Relaxed structures: W3MoSe8

One point defect at a time was put into W3MoSe8: Se vacancy (site 1 of 4); Se vacancy (site 4 of 4); W vacancy (site 2 of 2). The perfect cell has 36 atoms. Its lattice was held, and the atoms relaxed.

A neutral Se vacancy (site 1 of 4) in W3MoSe8 (P-6m2), 36-atom cell, relaxed in PBE+D3(BJ):
{"group": "P31m", "cell": {"a": 5.679, "c": 25.549}, "sites": [["Mo", "3c", 0, 0.3333, 0.4997], ["Se", "1a", 0, 0, 0.4342], ["Se", "1a", 0, 0, 0.5652], ["Se", "1a", 0, 0, 0.933], ["Se", "2b", "1/3", "2/3", 0.0662], ["Se", "2b", "1/3", "2/3", 0.4342], ["Se", "2b", "1/3", "2/3", 0.5652], ["Se", "2b", "1/3", "2/3", 0.9363], ["Se", "3c", 0, 0.3326, 0.184], ["Se", "3c", 0, 0.3333, 0.6836], ["Se", "3c", 0, 0.3335, 0.8156], ["Se", "3c", 0, 0.3335, 0.3159], ["W", "1a", 0, 0, 0.2501], ["W", "1a", 0, 0, 0.7496], ["W", "2b", "1/3", "2/3", 0.2499], ["W", "2b", "1/3", "2/3", 0.7496], ["W", "3c", 0, 0.3184, 0.0009]]}

A neutral Se vacancy (site 4 of 4) in W3MoSe8 (P-6m2), 36-atom cell, relaxed in PBE+D3(BJ):
{"group": "P31m", "cell": {"a": 5.679, "c": 25.549}, "sites": [["Mo", "3c", 0, 0.3312, 0.5006], ["Se", "1a", 0, 0, 0.0657], ["Se", "1a", 0, 0, 0.4364], ["Se", "1a", 0, 0, 0.9338], ["Se", "2b", "1/3", "2/3", 0.0657], ["Se", "2b", "1/3", "2/3", 0.4353], ["Se", "2b", "1/3", "2/3", 0.5662], ["Se", "2b", "1/3", "2/3", 0.9338], ["Se", "3c", 0, 0.3328, 0.6834], ["Se", "3c", 0, 0.3331, 0.3161], ["Se", "3c", 0, 0.3334, 0.1842], ["Se", "3c", 0, 0.3335, 0.8153], ["W", "1a", 0, 0, 0.2501], ["W", "1a", 0, 0, 0.7495], ["W", "2b", "1/3", "2/3", 0.2502], ["W", "2b", "1/3", "2/3", 0.7493], ["W", "3c", 0, 0.3333, 0.9998]]}

A neutral W vacancy (site 2 of 2) in W3MoSe8 (P-6m2), 36-atom cell, spin-polarized, relaxed in PBE+D3(BJ):
{"group": "P31m", "cell": {"a": 5.679, "c": 25.549}, "sites": [["Mo", "3c", 0, 0.3341, 0.5008], ["Se", "1a", 0, 0, 0.0653], ["Se", "1a", 0, 0, 0.4354], ["Se", "1a", 0, 0, 0.5661], ["Se", "1a", 0, 0, 0.9337], ["Se", "2b", "1/3", "2/3", 0.0655], ["Se", "2b", "1/3", "2/3", 0.4352], ["Se", "2b", "1/3", "2/3", 0.5665], ["Se", "2b", "1/3", "2/3", 0.9333], ["Se", "3c", 0, 0.3296, 0.6849], ["Se", "3c", 0, 0.33, 0.8139], ["Se", "3c", 0, 0.3333, 0.1844], ["Se", "3c", 0, 0.3333, 0.3163], ["W", "1a", 0, 0, 0.2503], ["W", "2b", "1/3", "2/3", 0.2503], ["W", "2b", "1/3", "2/3", 0.7493], ["W", "3c", 0, 0.3341, 0.9995]]}
